Relaxed structures: HfZr2CN2

Biaxial strain was applied to HfZr2CN2 in the (001) plane. Positive strain is tensile. The atoms and the rest of the lattice relaxed, so that the only stress is the imposed one.

HfZr2CN2 (I4mm), +0.8% biaxial strain in the (001) plane, relaxed in PBE (Quantum ESPRESSO):
{"group": "I4mm", "cell": {"a": 3.285, "c": 13.864}, "sites": [["C", "2a", 0, 0, 0.3351], ["Hf", "2a", 0, 0, 0.4977], ["N", "2a", 0, 0, 0.002], ["N", "2a", 0, 0, 0.6629], ["Zr", "2a", 0, 0, 0.1694], ["Zr", "2a", 0, 0, 0.8329]]}

HfZr2CN2 (I4mm), +1.6% biaxial strain in the (001) plane, relaxed in PBE (Quantum ESPRESSO):
{"group": "I4mm", "cell": {"a": 3.311, "c": 13.814}, "sites": [["C", "2a", 0, 0, 0.335], ["Hf", "2a", 0, 0, 0.498], ["N", "2a", 0, 0, 0.0019], ["N", "2a", 0, 0, 0.6631], ["Zr", "2a", 0, 0, 0.1691], ["Zr", "2a", 0, 0, 0.8329]]}

HfZr2CN2 (I4mm), +2.4% biaxial strain in the (001) plane, relaxed in PBE (Quantum ESPRESSO):
{"group": "I4mm", "cell": {"a": 3.337, "c": 13.766}, "sites": [["C", "2a", 0, 0, 0.3349], ["Hf", "2a", 0, 0, 0.4983], ["N", "2a", 0, 0, 0.0017], ["N", "2a", 0, 0, 0.6633], ["Zr", "2a", 0, 0, 0.1687], ["Zr", "2a", 0, 0, 0.8329]]}

HfZr2CN2 (I4mm), +2.4% biaxial strain in the (001) plane, other dimensions held, relaxed in PBE (Quantum ESPRESSO):
{"group": "I4mm", "cell": {"a": 3.337, "c": 13.914}, "sites": [["C", "2a", 0, 0, 0.3351], ["Hf", "2a", 0, 0, 0.4979], ["N", "2a", 0, 0, 0.0019], ["N", "2a", 0, 0, 0.663], ["Zr", "2a", 0, 0, 0.1692], ["Zr", "2a", 0, 0, 0.8329]]}
